Relaxed structures: TiCoSi

The amount of Mn in TiCoSi was varied, by putting it in place of one Ti atom in cells of 27 and 18 atoms. In each cell the atoms and the lattice relaxed.

TiCoSi (P-62m), relaxed in PBEsol:
{"group": "P-62m", "cell": {"a": 5.956, "c": 3.681}, "sites": [["Co", "3g", 0, 0.7578, 0.5], ["Si", "1a", 0, 0, 0], ["Si", "2d", "1/3", "2/3", 0.5], ["Ti", "3f", 0, 0.4348, 0]]}

TiCoSi (P-62m), relaxed in HISS:
{"group": "P-62m", "cell": {"a": 5.919, "c": 3.662}, "sites": [["Co", "3g", 0, 0.7579, 0.5], ["Si", "1a", 0, 0, 0], ["Si", "2d", "1/3", "2/3", 0.5], ["Ti", "3f", 0, 0.4353, 0]]}

Mn substituting for Ti in TiCoSi (P-62m), 11.1% Mn, spin-polarized, relaxed in PBEsol:
27
Lattice="5.979 0 3.6529 -2.9902 5.1151 3.6541 -2.9902 -5.1151 3.6541" pbc="T T T"
Co 0.746 -1.235 1.827
Co -1.419 0 1.806
Co 0.746 1.235 1.827
Ti -1.296 -2.2 3.649
Ti -1.296 2.2 3.649
Si 0.07 0 3.658
Mn 2.537 0 3.658
Si -0.015 -3.468 5.503
Si -2.989 -1.736 5.467
Si 2.985 -1.638 5.465
Co 0.713 -1.258 5.506
Co -1.463 0 5.457
Co 0.713 1.258 5.506
Si 2.985 1.638 5.465
Si -2.989 1.736 5.467
Si -0.015 3.468 5.503
Ti 1.709 -2.941 7.291
Ti -1.328 -2.26 7.324
Si -5.904 0 7.298
Ti -3.349 0 7.251
Si -0.064 0 7.321
Ti -1.328 2.26 7.324
Ti 1.709 2.941 7.291
Ti 2.532 0 7.355
Co 0.723 -1.264 9.114
Co 0.723 1.264 9.114
Co -1.439 0 9.188

Mn substituting for Ti in TiCoSi (P-62m), 11.1% Mn, spin-polarized, relaxed in HSE06 (doubtful):
27
Lattice="6.0274 0 3.8098 -3.0147 5.2099 3.8115 -3.0147 -5.2099 3.8115" pbc="T T T"
Co 0.717 -1.251 1.902
Co -1.445 0 1.901
Co 0.717 1.251 1.902
Ti -1.376 -2.387 3.815
Si -0.01 0 3.811
Mn 2.736 0 3.816
Ti -1.376 2.387 3.815
Si -0.007 -3.474 5.732
Si -3.021 -1.743 5.71
Si 3.022 -1.74 5.707
Co 0.717 -1.239 5.717
Co -1.463 0 5.715
Co 0.717 1.239 5.717
Si -3.021 1.743 5.71
Si 3.022 1.74 5.707
Si -0.007 3.474 5.732
Ti 1.636 -2.84 7.607
Ti -1.402 -2.397 7.633
Si -5.994 0 7.621
Ti -3.247 0 7.621
Si -0.001 0 7.629
Ti 2.776 0 7.62
Ti -1.402 2.397 7.633
Ti 1.636 2.84 7.607
Co 0.728 -1.253 9.529
Co -1.437 0 9.526
Co 0.728 1.253 9.529

Mn substituting for Ti in TiCoSi (P-62m), 11.1% Mn, spin-polarized, relaxed in HISS (doubtful):
27
Lattice="6.1367 0 3.7476 -3.0693 5.2442 3.7492 -3.0693 -5.2442 3.7492" pbc="T T T"
Co 0.776 -1.286 1.88
Co 0.776 1.286 1.88
Co -1.486 0 1.959
Ti -1.355 -2.343 3.704
Ti -1.355 2.343 3.704
Si 0.099 0 3.755
Mn 2.74 0 3.751
Co -1.547 0 5.501
Si -0.012 -3.489 5.625
Si -3.054 -1.783 5.585
Si 3.04 -1.807 5.648
Si -3.054 1.783 5.585
Si 3.04 1.807 5.648
Si -0.012 3.489 5.625
Co 0.738 -1.243 5.661
Co 0.738 1.243 5.661
Ti 1.685 -2.965 7.498
Ti -1.432 -2.418 7.496
Si -6.043 0 7.507
Ti -3.292 0 7.467
Si -0.09 0 7.505
Ti 2.644 0 7.515
Ti -1.432 2.418 7.496
Ti 1.685 2.965 7.498
Co 0.774 -1.244 9.365
Co -1.511 0 9.434
Co 0.774 1.244 9.365

Mn substituting for Ti in TiCoSi (P-62m), 16.7% Mn, spin-polarized, relaxed in PBEsol:
{"group": "Amm2", "cell": {"a": 7.276, "b": 10.195, "c": 5.988}, "sites": [["Co", "4c", 0.257, 0, 0.7599], ["Co", "8f", 0.2494, 0.1233, 0.1215], ["Mn", "2b", 0.5, 0, 0.4272], ["Si", "2a", 0, 0, 0.9968], ["Si", "2b", 0.5, 0, 0.0194], ["Si", "8f", 0.2544, 0.1622, 0.498], ["Ti", "2a", 0, 0, 0.4276], ["Ti", "4d", 0, 0.2171, 0.7819], ["Ti", "4e", 0.5, 0.2126, 0.7836]]}

Mn substituting for Ti in TiCoSi (P-62m), 16.7% Mn, spin-polarized, relaxed in HSE06 (doubtful):
{"group": "Amm2", "cell": {"a": 7.613, "b": 10.413, "c": 6.029}, "sites": [["Co", "4c", 0.2486, 0, 0.7603], ["Co", "8f", 0.2494, 0.1195, 0.1196], ["Mn", "2b", 0.5, 0, 0.455], ["Si", "2a", 0, 0, 0.9992], ["Si", "2b", 0.5, 0, 0.0026], ["Si", "8f", 0.2523, 0.1668, 0.5001], ["Ti", "2a", 0, 0, 0.4606], ["Ti", "4d", 0, 0.23, 0.77], ["Ti", "4e", 0.5, 0.2278, 0.7715]]}
